Computed properties of K2PbCd2Te4 (C2/m)

K2PbCd2Te4 was derived from K2SrCd2Te4 (C2/m) by replacing Sr by Pb.

We optimised the atoms and lattice with plane-wave HSE06 in VASP, keeping the symmetry. We then ran LMBJ (VASP) on the result. For comparison we relaxed it with r2SCAN (VASP) and the machine-learned potential MACE-MPA-0+D3(BJ).

Computing times, on virtual CPUs of a shared Intel Xeon server
Method | k-points | One run
HSE06 (VASP) | 4×2×4 | 10 min on 16 CPUs
r2SCAN (VASP) | 6×4×6 | 3.9 min on 6 CPUs
LMBJ (VASP) | 6×4×6 | 6.3 min on 2 CPUs
r2SCANh (VASP) | 4×2×4 | 4.8 min on 16 CPUs
MACE-MPA-0+D3(BJ) | n/a | under 1 s on 1 CPU
One run is the wall time to compute the 9-atom cell from scratch, at fixed geometry with those k-points, plus any analysis of its bands, orbitals and charges, which differs between methods. Semilocal runs correct the energies, forces and stresses of HSE06 (VASP) for a coarse k-mesh, and a single run's time leaves them out.

Spin-orbit coupling is left out of the properties listed below, though the crystal holds Pb and Te. LMBJ is a local form of the modified Becke-Johnson model potential for band gaps. The HSE06 k-mesh is coarse, which can put its gap about 0.05 eV off.

Property | Method and value
Band gap (eV) | HSE06 gives 1.78, r2SCAN gives 1.43, LMBJ gives 1.74
Formation energy (eV/atom) | HSE06 gives −0.772, r2SCAN gives −0.812, MACE-MPA-0+D3(BJ) gives −0.637
Volume per atom (Å³) | HSE06 gives 36.22, r2SCAN gives 35.99, MACE-MPA-0+D3(BJ) gives 34.43
Bulk modulus (GPa) | MACE-MPA-0+D3(BJ) gives 20
Harmonic-mean electron mass (m_e) | r2SCAN gives 0.302
Harmonic-mean hole mass (m_e) | r2SCAN gives 0.59, LMBJ gives 0.71

In HSE06 the gap is indirect.

At 0 K, MACE-MPA-0+D3(BJ) finds no imaginary vibration in a supercell of 72 atoms.

data_K2PbCd2Te4
_symmetry_space_group_name_H-M 'C2/m'
_symmetry_Int_Tables_number 12
_cell_length_a 17.293
_cell_length_b 4.63
_cell_length_c 8.648
_cell_angle_alpha 90
_cell_angle_beta 109.69
_cell_angle_gamma 90
loop_
_atom_site_label
_atom_site_fract_x
_atom_site_fract_y
_atom_site_fract_z
K1 0.1226 0 0.5494
Pb1 0 0 0
Cd1 0.3292 0 0.0187
Te1 0.2066 0 0.1935
Te2 0.4841 0 0.2544

Cd has 4 Te at 2.77 to 2.99 Å.